Relaxed structures: UPb2

Films of UPb2 with (100) faces were cut to different thicknesses. Each has the bulk's composition, and bare surfaces. Indices refer to the conventional cell of the ordered crystal (Cmmm). On the tetragonal axes of the simpler crystal in which Pb and U aren't told apart, (100) is of the type {001}. The in-plane lattice was held at the bulk's, and all atoms relaxed.

The (100) surface of UPb2 (Cmmm), 4.5 Å film, spin-polarized, relaxed in PBEsol:
12
Lattice="14.7604 0 0 0 4.783 0 0 0 15.241" pbc="T T F"
Pb 3.015 0 6.044
Pb 11.746 0 6.044
Pb 0 2.392 5.987
Pb 7.38 0 7.002
U 4.812 2.392 7.215
U 9.948 2.392 7.215
U 2.568 2.392 8.026
U 12.193 2.392 8.026
Pb 0 0 8.239
Pb 4.366 0 9.197
Pb 10.395 0 9.197
Pb 7.38 2.392 9.254

The (100) surface of UPb2 (Cmmm), 6.7 Å film, spin-polarized, relaxed in PBEsol:
18
Lattice="14.7604 0 0 0 4.783 0 0 0 17.482" pbc="T T F"
Pb 7.38 0 6.192
Pb 0 2.392 6.431
Pb 2.573 0 6.468
Pb 12.187 0 6.468
U 4.725 2.392 6.946
U 10.035 2.392 6.946
Pb 0 0 8.741
Pb 5.19 0 8.741
Pb 9.57 0 8.741
U 3.02 2.392 8.741
Pb 7.38 2.392 8.741
U 11.74 2.392 8.741
U 4.725 2.392 10.536
U 10.035 2.392 10.536
Pb 2.573 0 11.014
Pb 12.187 0 11.014
Pb 0 2.392 11.051
Pb 7.38 0 11.29

The (100) surface of UPb2 (Cmmm), 9.0 Å film, spin-polarized, relaxed in PBEsol:
24
Lattice="14.7604 0 0 0 4.783 0 0 0 19.723" pbc="T T F"
Pb 0 2.392 5.882
Pb 2.669 0 6.207
Pb 12.091 0 6.207
Pb 7.38 0 6.598
U 4.561 2.392 7.151
U 10.2 2.392 7.151
Pb 0 0 8.151
U 2.555 2.392 8.444
U 12.206 2.392 8.444
Pb 7.38 2.392 8.923
Pb 4.971 0 9.04
Pb 9.789 0 9.04
Pb 2.409 0 10.683
Pb 12.352 0 10.683
Pb 0 2.392 10.8
U 4.826 2.392 11.279
U 9.935 2.392 11.279
Pb 7.38 0 11.572
U 2.819 2.392 12.572
U 11.941 2.392 12.572
Pb 0 0 13.125
Pb 4.711 0 13.516
Pb 10.049 0 13.516
Pb 7.38 2.392 13.841
